Relaxed structures: SnSi2

In SnSi2, every Sn atom was replaced by C or Ge. Each began in the structure of SnSi2, and the atoms and the lattice relaxed within its symmetry.

SnSi2 (P3m1), relaxed in PBEsol (VASP):
{"group": "P3m1", "cell": {"a": 4.106, "c": 10.076}, "sites": [["Si", "1a", 0, 0, 0.4838], ["Si", "1b", "1/3", "2/3", 0.8345], ["Si", "1c", "2/3", "1/3", 0.1833], ["Si", "1c", "2/3", "1/3", 0.416], ["Sn", "1a", 0, 0, 0.7418], ["Sn", "1b", "1/3", "2/3", 0.0906]]}

CSi2 (P3m1), relaxed in PBEsol (VASP):
{"group": "P3m1", "cell": {"a": 3.19, "c": 8.61}, "sites": [["C", "1a", 0, 0, 0.771], ["C", "1b", "1/3", "2/3", 0.0598], ["Si", "1a", 0, 0, 0.5518], ["Si", "1b", "1/3", "2/3", 0.8388], ["Si", "1c", "2/3", "1/3", 0.1275], ["Si", "1c", "2/3", "1/3", 0.4011]]}

GeSi2 (P3m1), relaxed in PBEsol (VASP):
{"group": "P3m1", "cell": {"a": 3.893, "c": 9.525}, "sites": [["Ge", "1a", 0, 0, 0.7487], ["Ge", "1b", "1/3", "2/3", 0.0849], ["Si", "1a", 0, 0, 0.4964], ["Si", "1b", "1/3", "2/3", 0.8334], ["Si", "1c", "2/3", "1/3", 0.17], ["Si", "1c", "2/3", "1/3", 0.4167]]}

GeSi2 (P3m1), held on the lattice of SnSi2, relaxed in PBEsol (VASP):
{"group": "P3m1", "cell": {"a": 4.106, "c": 10.076}, "sites": [["Ge", "1a", 0, 0, 0.7487], ["Ge", "1b", "1/3", "2/3", 0.0855], ["Si", "1a", 0, 0, 0.496], ["Si", "1b", "1/3", "2/3", 0.8335], ["Si", "1c", "2/3", "1/3", 0.1705], ["Si", "1c", "2/3", "1/3", 0.4158]]}
